Relaxed structures: SnSe2

In SnSe2, every Sn atom was replaced by V or Zr. Each began in the structure of SnSe2, and the atoms and the lattice relaxed within its symmetry.

ZrSe2 (P-3m1), relaxed in LDA (GPAW):
{"group": "P-3m1", "cell": {"a": 3.685, "c": 5.933}, "sites": [["Se", "2d", "1/3", "2/3", 0.267], ["Zr", "1a", 0, 0, 0]]}

ZrSe2 (P-3m1), held on the lattice of SnSe2, relaxed in PBE+D3(BJ) (VASP):
{"group": "P-3m1", "cell": {"a": 3.841, "c": 6.007}, "sites": [["Se", "2d", "1/3", "2/3", 0.2586], ["Zr", "1a", 0, 0, 0]]}

ZrSe2 (P-3m1), held on the lattice of SnSe2, relaxed in LDA (GPAW):
{"group": "P-3m1", "cell": {"a": 3.797, "c": 5.871}, "sites": [["Se", "2d", "1/3", "2/3", 0.2607], ["Zr", "1a", 0, 0, 0]]}
